Relaxed structures: C48H26N20

Hydrostatic pressure was applied to C48H26N20. The atoms and the lattice relaxed at each pressure.

C48H26N20 (P-1), relaxed in rVV10:
{"group": "P-1", "cell": {"a": 6.777, "b": 10.642, "c": 14.195, "alpha": 98.81, "beta": 100.15, "gamma": 91.08}, "sites": [["C", "2i", 0.0853, 0.3108, 0.9242], ["C", "2i", 0.1246, 0.6287, 0.8797], ["C", "2i", 0.202, 0.0416, 0.7315], ["C", "2i", 0.222, 0.3978, 0.6874], ["C", "2i", 0.2302, 0.7354, 0.6316], ["C", "2i", 0.2428, 0.1605, 0.9966], ["C", "2i", 0.2899, 0.1148, 0.5534], ["C", "2i", 0.3025, 0.4627, 0.5052], ["C", "2i", 0.305, 0.8084, 0.8964], ["C", "2i", 0.3155, 0.806, 0.4525], ["C", "2i", 0.3323, 0.1474, 0.4691], ["C", "2i", 0.3421, 0.4919, 0.4196], ["C", "2i", 0.3582, 0.8392, 0.3683], ["C", "2i", 0.3757, 0.2645, 0.0098], ["C", "2i", 0.3982, 0.0808, 0.7236], ["C", "2i", 0.4163, 0.4386, 0.677], ["C", "2i", 0.4189, 0.7185, 0.9395], ["C", "2i", 0.4211, 0.2212, 0.2943], ["C", "2i", 0.4248, 0.7783, 0.6244], ["C", "2i", 0.4325, 0.5567, 0.2395], ["C", "2i", 0.4431, 0.1189, 0.6373], ["C", "2i", 0.4509, 0.9202, 0.1944], ["C", "2i", 0.4582, 0.4699, 0.589], ["C", "2i", 0.4679, 0.8128, 0.537], ["H", "2i", 0.0047, 0.4376, 0.1425], ["H", "2i", 0.0048, 0.2146, 0.178], ["H", "2i", 0.0323, 0.6399, 0.1156], ["H", "2i", 0.0669, 0.863, 0.0787], ["H", "2i", 0.137, 0.0846, 0.557], ["H", "2i", 0.1504, 0.4323, 0.5094], ["H", "2i", 0.1634, 0.7728, 0.4544], ["H", "2i", 0.2134, 0.1429, 0.4058], ["H", "2i", 0.2207, 0.4848, 0.3573], ["H", "2i", 0.2385, 0.8341, 0.3054], ["H", "2i", 0.2596, 0.0712, 0.0241], ["H", "2i", 0.3214, 0.45, 0.9595], ["H", "2i", 0.3403, 0.906, 0.89], ["N", "2i", 0.0405, 0.0076, 0.7384], ["N", "2i", 0.0646, 0.3618, 0.6983], ["N", "2i", 0.0654, 0.1924, 0.9435], ["N", "2i", 0.0689, 0.6986, 0.6362], ["N", "2i", 0.1199, 0.7495, 0.8596], ["N", "2i", 0.2729, 0.3562, 0.9634], ["N", "2i", 0.2882, 0.2207, 0.2295], ["N", "2i", 0.3042, 0.6061, 0.9284], ["N", "2i", 0.3093, 0.5546, 0.1703], ["N", "2i", 0.3235, 0.9236, 0.1276]]}

C48H26N20 (P-1), at 1.5 GPa, relaxed in r2SCAN+D3(BJ):
{"group": "P-1", "cell": {"a": 6.588, "b": 10.206, "c": 13.928, "alpha": 99.82, "beta": 98.59, "gamma": 90.08}, "sites": [["C", "2i", 0.0854, 0.3117, 0.9235], ["C", "2i", 0.1187, 0.6362, 0.8787], ["C", "2i", 0.1914, 0.0427, 0.7328], ["C", "2i", 0.2109, 0.3984, 0.6899], ["C", "2i", 0.2184, 0.7338, 0.6338], ["C", "2i", 0.2387, 0.1569, 0.9981], ["C", "2i", 0.2872, 0.1152, 0.5534], ["C", "2i", 0.2985, 0.4634, 0.5062], ["C", "2i", 0.3077, 0.8177, 0.8954], ["C", "2i", 0.3107, 0.8043, 0.4534], ["C", "2i", 0.3341, 0.1466, 0.4679], ["C", "2i", 0.3415, 0.4921, 0.4196], ["C", "2i", 0.3579, 0.836, 0.3682], ["C", "2i", 0.3749, 0.2625, 0.0105], ["C", "2i", 0.3903, 0.0848, 0.725], ["C", "2i", 0.4087, 0.44, 0.6788], ["C", "2i", 0.4157, 0.7784, 0.6264], ["C", "2i", 0.4183, 0.7231, 0.9387], ["C", "2i", 0.4293, 0.2228, 0.2929], ["C", "2i", 0.4396, 0.1215, 0.6376], ["C", "2i", 0.4413, 0.5565, 0.2374], ["C", "2i", 0.4545, 0.4706, 0.5899], ["C", "2i", 0.4579, 0.9154, 0.1935], ["C", "2i", 0.4624, 0.813, 0.5382], ["H", "2i", 0.0031, 0.2008, 0.1798], ["H", "2i", 0.0142, 0.4297, 0.1436], ["H", "2i", 0.032, 0.637, 0.1168], ["H", "2i", 0.0727, 0.8642, 0.078], ["H", "2i", 0.132, 0.0839, 0.5576], ["H", "2i", 0.1439, 0.4334, 0.5117], ["H", "2i", 0.1564, 0.7704, 0.4562], ["H", "2i", 0.2169, 0.1406, 0.4038], ["H", "2i", 0.2209, 0.4848, 0.357], ["H", "2i", 0.24, 0.8289, 0.3044], ["H", "2i", 0.2533, 0.0655, 0.0268], ["H", "2i", 0.322, 0.454, 0.9579], ["H", "2i", 0.3477, 0.9175, 0.889], ["N", "2i", 0.0281, 0.0053, 0.739], ["N", "2i", 0.0517, 0.3605, 0.7012], ["N", "2i", 0.0555, 0.6946, 0.6385], ["N", "2i", 0.0621, 0.1908, 0.9441], ["N", "2i", 0.1194, 0.7605, 0.8587], ["N", "2i", 0.2745, 0.3568, 0.9625], ["N", "2i", 0.2952, 0.2247, 0.2292], ["N", "2i", 0.298, 0.6098, 0.9276], ["N", "2i", 0.3211, 0.5563, 0.1676], ["N", "2i", 0.328, 0.919, 0.1281]]}

C48H26N20 (P-1), at 4.5 GPa, relaxed in r2SCAN+D3(BJ):
{"group": "P-1", "cell": {"a": 6.406, "b": 9.725, "c": 13.695, "alpha": 78.9, "beta": 82.66, "gamma": 88.81}, "sites": [["C", "2i", 0.0862, 0.3085, 0.078], ["C", "2i", 0.1051, 0.6437, 0.1219], ["C", "2i", 0.1729, 0.0495, 0.2664], ["C", "2i", 0.1977, 0.4039, 0.3064], ["C", "2i", 0.2022, 0.7361, 0.3642], ["C", "2i", 0.2372, 0.1509, 0.9971], ["C", "2i", 0.2814, 0.1167, 0.4474], ["C", "2i", 0.2932, 0.4646, 0.4928], ["C", "2i", 0.3049, 0.8026, 0.5469], ["C", "2i", 0.3053, 0.8275, 0.1089], ["C", "2i", 0.3355, 0.1446, 0.5343], ["C", "2i", 0.3403, 0.4913, 0.5811], ["C", "2i", 0.3595, 0.8305, 0.6337], ["C", "2i", 0.3759, 0.2597, 0.9862], ["C", "2i", 0.3762, 0.094, 0.2724], ["C", "2i", 0.4003, 0.4458, 0.3176], ["C", "2i", 0.4033, 0.7823, 0.371], ["C", "2i", 0.4143, 0.7277, 0.0646], ["C", "2i", 0.4325, 0.1274, 0.3615], ["C", "2i", 0.4401, 0.2198, 0.7098], ["C", "2i", 0.4491, 0.5528, 0.7667], ["C", "2i", 0.4503, 0.4734, 0.4084], ["C", "2i", 0.4554, 0.8152, 0.4604], ["C", "2i", 0.4702, 0.9051, 0.8092], ["H", "2i", 0.0117, 0.186, 0.8171], ["H", "2i", 0.0321, 0.639, 0.8797], ["H", "2i", 0.0335, 0.4213, 0.8578], ["H", "2i", 0.0784, 0.8703, 0.9237], ["H", "2i", 0.1226, 0.0845, 0.4432], ["H", "2i", 0.135, 0.435, 0.4862], ["H", "2i", 0.1468, 0.7684, 0.544], ["H", "2i", 0.2197, 0.4826, 0.6446], ["H", "2i", 0.2208, 0.135, 0.6005], ["H", "2i", 0.2441, 0.8198, 0.6993], ["H", "2i", 0.2513, 0.0576, 0.9659], ["H", "2i", 0.3215, 0.4583, 0.0437], ["H", "2i", 0.3506, 0.93, 0.1164], ["N", "2i", 0.0054, 0.0086, 0.2633], ["N", "2i", 0.0353, 0.3635, 0.2953], ["N", "2i", 0.0366, 0.694, 0.3599], ["N", "2i", 0.0608, 0.1842, 0.0546], ["N", "2i", 0.1113, 0.7723, 0.1437], ["N", "2i", 0.2776, 0.3555, 0.0383], ["N", "2i", 0.2871, 0.6133, 0.0734], ["N", "2i", 0.3017, 0.2234, 0.7723], ["N", "2i", 0.3296, 0.5565, 0.837], ["N", "2i", 0.3346, 0.9093, 0.8729]]}
